Li3TaNb2Co3Al3 (Imm2)

This crystal was derived from LiTaCoAl (F-43m) by replacing 66.7% of the Ta by Nb in an ordered pattern.

The geometry is from HSE06 (our DFT code, 420 eV cutoff) under symmetry constraints. Single-point runs followed with G0W0@PBEsol (VASP). Values from r2SCAN (our DFT code) follow a separate relaxation.

Computing times, on virtual CPUs of a shared AMD EPYC server
Method | k-points | One run
HSE06 (our DFT code) | 5×5×5 | 2.4 min on 2 CPUs
r2SCAN (our DFT code) | 6×6×6 | 93 s on 1 CPU
r2SCAN+rVV10 (our DFT code) | 6×6×6 | 52 s on 1 CPU
revM11 (VASP) | 3×3×3 | not given
G0W0@PBEsol (VASP) | 4×4×4 | not given
evGW0@PBEsol (VASP) | 2×2×2 | not given
One run is the wall time to compute the 12-atom cell from scratch, at fixed geometry with those k-points, plus any analysis of its bands, orbitals and charges, which differs between methods. Semilocal runs correct the energies, forces and stresses of HSE06 (our DFT code) for a coarse k-mesh, and a single run's time leaves them out.

The G0W0@PBEsol gap is rough, as its basis and k-mesh aren't fully converged. The properties listed below are for a state with no moment on Co. A review of the runs doubts the band gap from revM11 (VASP), as the step to a band edge, which was taken from another method's bands, may not hold here.

data_Li3TaNb2Co3Al3
_symmetry_space_group_name_H-M 'Imm2'
_symmetry_Int_Tables_number 44
_cell_length_a 4.16
_cell_length_b 12.481
_cell_length_c 5.884
_cell_angle_alpha 90
_cell_angle_beta 90
_cell_angle_gamma 90
loop_
_atom_site_label
_atom_site_fract_x
_atom_site_fract_y
_atom_site_fract_z
Li1 0 0.1672 0.9987
Li2 0 0.5 0.0026
Al1 0 0.3341 0.7499
Al2 0 0 0.7503
Co1 0 0.1665 0.4998
Co2 0.5 0 0.0004
Nb1 0 0.333 0.2499
Ta1 0 0 0.2501

Method | Band gap (eV) | Formation energy (eV/atom) | Volume per atom (Å³) | Bulk modulus (GPa)
HSE06 | 1.10 | −0.229 | 12.73 | 165
G0W0@PBEsol | 0.82 | n/a | n/a | n/a
r2SCAN | 0.81 | −0.317 | 12.92 | 158

In HSE06 the gap is indirect. The self-consistent evGW0@PBEsol in the program VASP gives a band gap of 0.61 eV. revM11 typically makes a semiconductor's gap 4.3 eV too wide. The hybrid revM11 in the program VASP disagrees on the band gap, giving 5.64 eV.

At 0 K, PBEsol in our DFT code finds no imaginary vibration at the zone centre.